Relaxed structures: LiSbS2

The crystal structure of LiSbS2 was changed from R3m to C2/c, P4/mmm or I41/amd. The composition was held, and the atoms and the lattice relaxed within each structure's symmetry.

LiSbS2 (I41/amd), unstable to distortion according to a learned potential, relaxed in PBEsol (VASP):
{"group": "I4_1/amd", "origin": 2, "cell": {"a": 5.377, "c": 10.861}, "sites": [["Li", "4b", 0, 0.25, 0.375], ["S", "8e", 0, 0.25, 0.1242], ["Sb", "4a", 0, 0.25, 0.875]]}
